Relaxed structures: ScZr4In

In ScZr4In, every In atom was replaced by Mg, Al or Cd. Each began in the structure of ScZr4In, and the atoms and the lattice relaxed within its symmetry.

ScZr4In (Cmmm), relaxed in PBEsol (our DFT code):
{"group": "Cmmm", "cell": {"a": 4.372, "b": 14.117, "c": 4.28}, "sites": [["In", "2c", 0, 0.5, 0.5], ["Sc", "2a", 0, 0, 0], ["Zr", "4i", 0, 0.333, 0], ["Zr", "4j", 0, 0.1711, 0.5]]}

ScZr4In (Cmmm), relaxed in optPBE-vdW (VASP):
{"group": "Cmmm", "cell": {"a": 4.448, "b": 14.346, "c": 4.335}, "sites": [["In", "2c", 0, 0.5, 0.5], ["Sc", "2a", 0, 0, 0], ["Zr", "4i", 0, 0.3328, 0], ["Zr", "4j", 0, 0.1721, 0.5]]}

ScZr4In (Cmmm), relaxed in HSEsol (our DFT code):
{"group": "Cmmm", "cell": {"a": 4.421, "b": 14.405, "c": 4.247}, "sites": [["In", "2c", 0, 0.5, 0.5], ["Sc", "2a", 0, 0, 0], ["Zr", "4i", 0, 0.332, 0], ["Zr", "4j", 0, 0.1755, 0.5]]}

ScZr4Mg (Cmmm), relaxed in HSE06 (our DFT code):
{"group": "Cmmm", "cell": {"a": 4.663, "b": 14.807, "c": 4.123}, "sites": [["Mg", "2c", 0, 0.5, 0.5], ["Sc", "2a", 0, 0, 0], ["Zr", "4i", 0, 0.3306, 0], ["Zr", "4j", 0, 0.1804, 0.5]]}

ScZr4Al (Cmmm), relaxed in r2SCAN (our DFT code):
{"group": "Cmmm", "cell": {"a": 4.415, "b": 13.69, "c": 4.367}, "sites": [["Al", "2c", 0, 0.5, 0.5], ["Sc", "2a", 0, 0, 0], ["Zr", "4i", 0, 0.3365, 0], ["Zr", "4j", 0, 0.1661, 0.5]]}

ScZr4Al (Cmmm), relaxed in HSE06 (our DFT code):
{"group": "Cmmm", "cell": {"a": 4.475, "b": 14.208, "c": 4.204}, "sites": [["Al", "2c", 0, 0.5, 0.5], ["Sc", "2a", 0, 0, 0], ["Zr", "4i", 0, 0.3376, 0], ["Zr", "4j", 0, 0.1745, 0.5]]}

ScZr4Cd (Cmmm), relaxed in optPBE-vdW (VASP):
{"group": "Cmmm", "cell": {"a": 4.474, "b": 14.469, "c": 4.242}, "sites": [["Cd", "2c", 0, 0.5, 0.5], ["Sc", "2a", 0, 0, 0], ["Zr", "4i", 0, 0.3342, 0], ["Zr", "4j", 0, 0.1738, 0.5]]}

ScZr4Cd (Cmmm), relaxed in r2SCAN (our DFT code) (doubtful: it relaxed to a cell whose proportions differ from the given one's by over 8%):
{"group": "Cmmm", "cell": {"a": 4.661, "b": 14.744, "c": 4.005}, "sites": [["Cd", "2c", 0, 0.5, 0.5], ["Sc", "2a", 0, 0, 0], ["Zr", "4i", 0, 0.3357, 0], ["Zr", "4j", 0, 0.1791, 0.5]]}

ScZr4Cd (Cmmm), relaxed in HSEsol (our DFT code) (doubtful: it relaxed to a cell whose proportions differ from the given one's by over 8%):
{"group": "Cmmm", "cell": {"a": 4.61, "b": 14.603, "c": 4.011}, "sites": [["Cd", "2c", 0, 0.5, 0.5], ["Sc", "2a", 0, 0, 0], ["Zr", "4i", 0, 0.3334, 0], ["Zr", "4j", 0, 0.1795, 0.5]]}

ScZr4Cd (Cmmm), relaxed in HSE06 (our DFT code) (doubtful: it relaxed to a cell whose proportions differ from the given one's by over 8%):
{"group": "Cmmm", "cell": {"a": 4.645, "b": 14.751, "c": 4.069}, "sites": [["Cd", "2c", 0, 0.5, 0.5], ["Sc", "2a", 0, 0, 0], ["Zr", "4i", 0, 0.3323, 0], ["Zr", "4j", 0, 0.1797, 0.5]]}

ScZr4Cd (Cmmm), held on the lattice of ScZr4In, relaxed in PBEsol (our DFT code):
{"group": "Cmmm", "cell": {"a": 4.372, "b": 14.117, "c": 4.28}, "sites": [["Cd", "2c", 0, 0.5, 0.5], ["Sc", "2a", 0, 0, 0], ["Zr", "4i", 0, 0.3337, 0], ["Zr", "4j", 0, 0.1715, 0.5]]}

ScZr4Cd (Cmmm), held on the lattice of ScZr4In, relaxed in r2SCAN (our DFT code):
{"group": "Cmmm", "cell": {"a": 4.446, "b": 14.392, "c": 4.315}, "sites": [["Cd", "2c", 0, 0.5, 0.5], ["Sc", "2a", 0, 0, 0], ["Zr", "4i", 0, 0.3328, 0], ["Zr", "4j", 0, 0.1733, 0.5]]}

ScZr4Cd (Cmmm), held on the lattice of ScZr4In, relaxed in HSE06 (our DFT code):
{"group": "Cmmm", "cell": {"a": 4.466, "b": 14.542, "c": 4.293}, "sites": [["Cd", "2c", 0, 0.5, 0.5], ["Sc", "2a", 0, 0, 0], ["Zr", "4i", 0, 0.3298, 0], ["Zr", "4j", 0, 0.1766, 0.5]]}
